Relaxed structures: Ti3IrSi4

One point defect at a time was put into Ti3IrSi4: Si vacancy (site 1 of 4); Ti vacancy (site 3 of 3). The perfect cell has 32 atoms. Its lattice was held, and the atoms relaxed.

Ti3IrSi4 (Pmc21), relaxed in PBE (VASP):
{"group": "Pmc2_1", "cell": {"a": 3.798, "b": 9.768, "c": 6.275}, "sites": [["Ir", "2a", 0, 0.1891, 0.318], ["Si", "2a", 0, 0.0469, 0.9637], ["Si", "2a", 0, 0.4439, 0.4484], ["Si", "2b", 0.5, 0.1957, 0.0585], ["Si", "2b", 0.5, 0.2953, 0.5306], ["Ti", "2a", 0, 0.3081, 0.8254], ["Ti", "2b", 0.5, 0.0581, 0.6911], ["Ti", "2b", 0.5, 0.4498, 0.1643]]}

A neutral Si vacancy (site 1 of 4) in Ti3IrSi4 (Pmc21), 32-atom cell, relaxed in PBE (VASP):
31
Lattice="-3.7982 0 -6.275 3.7982 0 -6.275 0 -9.7676 0" pbc="T T T"
Si 0.003 -9.281 -12.309
Si -0.003 -4.329 -12.233
Ti -0.048 -6.751 -11.478
Ir 0.006 -1.818 -11.398
Si -0.011 -0.445 -9.163
Si 0.105 -5.58 -9.149
Ti -0.005 -3.05 -8.338
Ir -0.066 -7.954 -8.204
Ti 1.899 -0.574 -7.458
Ti -1.899 -5.354 -7.351
Ti -1.899 -0.577 -7.442
Ti 1.899 -5.348 -7.326
Si 1.899 -7.823 -6.738
Si -1.899 -7.793 -6.56
Si -1.899 -2.893 -6.48
Si 1.899 -2.884 -6.46
Si -0.003 -9.281 -6.034
Si 0.003 -4.329 -5.957
Ti 0.048 -6.751 -5.203
Ir -0.006 -1.818 -5.123
Ti 1.899 -9.182 -4.35
Ti -1.899 -9.133 -4.295
Ti -1.899 -4.357 -4.194
Ti 1.899 -4.404 -4.146
Si -1.899 -1.875 -3.499
Si 1.899 -1.902 -3.501
Si 1.899 -6.881 -3.327
Si -0.105 -5.58 -2.874
Si 0.011 -0.445 -2.888
Ti 0.005 -3.05 -2.063
Ir 0.066 -7.954 -1.929

A neutral Ti vacancy (site 3 of 3) in Ti3IrSi4 (Pmc21), 32-atom cell, relaxed in PBE (VASP):
31
Lattice="-3.7982 0 -6.275 3.7982 0 -6.275 0 -9.7676 0" pbc="T T T"
Si -0.004 -9.299 -12.346
Si 0.044 -4.345 -12.12
Ti -0.05 -6.797 -11.419
Ir -0.004 -1.826 -11.434
Si 0.097 -5.351 -9.212
Si 0.026 -0.49 -9.212
Ir -0.015 -7.964 -8.277
Ti -0.011 -2.982 -8.256
Ti -1.899 -0.591 -7.492
Ti 1.899 -0.584 -7.485
Ti -1.899 -5.35 -7.284
Ti 1.899 -5.354 -7.333
Si 1.899 -7.85 -6.677
Si -1.899 -7.835 -6.632
Si 1.899 -2.914 -6.454
Si -1.899 -2.891 -6.402
Si 0.004 -9.299 -6.071
Si -0.044 -4.345 -5.845
Ir 0.004 -1.826 -5.159
Ti 0.05 -6.797 -5.144
Ti -1.899 -9.2 -4.341
Ti 1.899 -9.162 -4.338
Ti 1.899 -4.383 -4.161
Si -1.899 -2.085 -3.588
Si 1.899 -1.908 -3.51
Si -1.899 -6.839 -3.334
Si 1.899 -6.836 -3.247
Si -0.097 -5.351 -2.937
Si -0.026 -0.49 -2.937
Ir 0.015 -7.964 -2.002
Ti 0.011 -2.982 -1.981
